Ca5V5O14 (P1)

The starting structure is that of Ba5V5O14 (P-3m1), with Ba replaced by Ca.

Method
VASP relaxed the atoms and the lattice in PBE+U, with PBE PAW potentials (O, Ca_pv, V_pv), a 520 eV cutoff, Gaussian smearing of 0.05 eV, U = 3.25 eV on V d and 5×5×2 k-points along the computed cell's own vectors. r2SCAN was run once at that geometry, with no U, from the same starting spins. The spins are collinear and spin–orbit coupling is left out, so no moment has an orbital part. An atom's moment is the part within a sphere round it, so the atoms' moments needn't add up to the cell's. In a test, such moments on V to Ni lay typically 0.2 to 0.4 μB from measured ordered moments. In a test, a search of spin orders like the one below ended with antiparallel spins for three in four known antiferromagnets, and with parallel ones for seven in eight ferromagnets.

Computing times, on virtual CPUs of a shared server
Method | k-points | Work | Runs | Total CPU time
PBE+U (VASP) | 5×5×2 | 1 cell of 24 atoms, relaxed | 48 | 46 h
r2SCAN (VASP) | 5×5×2 | 1 cell of 24 atoms, fixed geometry | 1 | 1.9 h
A total includes any relaxation, mostly from another method's geometry, and further runs for band edges, spin states, other properties or references, whose cells and meshes can differ.

The PBE+U formation energy is against the pure elements, each relaxed by the same method but with no U on V. It includes the fitted corrections of Wang et al. (2021) that the Materials Project uses: −0.687 eV for each O and −1.700 eV for each V. In a test on known compounds, such values lay typically 0.05 eV per atom from measured enthalpies, and over 0.18 in one case of ten. It doesn't show whether the crystal is stable against other compounds.

Structure
The crystal is triclinic, P1 (No. 1), with a = 5.542 Å, b = 5.560 Å, c = 11.536 Å, α = 89.3°, β = 87.8°, γ = 60.6°. These and the sites are of the conventional cell, and the computed one has 24 atoms.

Element | Site | Position | Spin moment in PBE+U (μB) | Spin moment in r2SCAN (μB)
O | 1a | 0.6791, 0.2508, 0.1043 | −0.01 | 0.00
O | 1a | 0.2369, 0.0630, 0.1089 | −0.01 | −0.01
O | 1a | 0.0588, 0.6828, 0.1047 | 0.00 | 0.01
O | 1a | 0.9385, 0.3306, 0.8929 | 0.00 | 0.02
O | 1a | 0.7532, 0.9432, 0.8906 | −0.01 | −0.01
O | 1a | 0.3179, 0.7578, 0.8914 | −0.01 | −0.01
O | 1a | 0.6879, 0.2614, 0.6775 | −0.02 | −0.02
O | 1a | 0.2705, 0.1105, 0.6825 | −0.02 | −0.03
O | 1a | 0.1087, 0.6920, 0.6668 | −0.02 | −0.02
O | 1a | 0.9087, 0.2949, 0.3323 | −0.01 | −0.03
O | 1a | 0.7110, 0.6876, 0.5273 | −0.04 | −0.04
O | 1a | 0.4151, 0.3150, 0.4791 | −0.01 | 0.00
O | 1a | 0.7209, 0.8982, 0.3107 | −0.01 | −0.01
O | 1a | 0.2927, 0.7400, 0.3339 | −0.02 | −0.02
Ca | 1a | 0.3350, 0.3397, 0.9583 | 0.01 | 0.01
Ca | 1a | 0.6606, 0.6734, 0.0480 | 0.01 | 0.01
Ca | 1a | 0.3176, 0.3227, 0.2527 | 0.01 | 0.01
Ca | 1a | 0.6811, 0.6792, 0.7498 | 0.00 | 0.01
Ca | 1a | 0.9194, 0.9663, 0.4845 | 0.01 | 0.01
V | 1a | 0.9941, 0.0082, 0.9971 | 1.61 | 1.48
V | 1a | 0.3599, 0.3496, 0.6254 | 0.16 | 0.30
V | 1a | 0.6362, 0.6462, 0.3858 | 1.02 | 0.94
V | 1a | 0.9853, 0.9877, 0.2218 | 1.89 | 1.85
V | 1a | 0.0141, 0.0161, 0.7812 | 2.06 | 2.03

Results
Net spin moment of the 24-atom cell: PBE+U gives 7.00 μB, r2SCAN gives 7.00 μB
Formation energy: PBE+U gives −2.876 eV/atom
Volume: PBE+U gives 12.90 Å³ per atom

In PBE+U the state given has parallel spins, and a gap at the computed k-points. Its spins started with sizes of 3 μB on V. The crystal was first relaxed from a start with parallel spins, and two other patterns of signs were then tried at that geometry. The first state was taken further. The nearest other had antiparallel spins that don't cancel, with a net moment of 5.00 μB for this cell, and lay 11 meV per atom of V above it. An order that wasn't tried may lie lower. While the symmetry was kept, the lowest of these states had partly filled d levels and no gap. So it was relaxed again with no symmetry, which lets the d orbitals fill otherwise. That lowered it by 67 meV per atom, and gave the structure and values here. The orders weren't compared again. Any distortions of under 0.02 Å were then averaged out. The crystal started in the space group P-3m1 and ended in P1. That change may belong to this one state at 0 K, and need not be seen in a sample.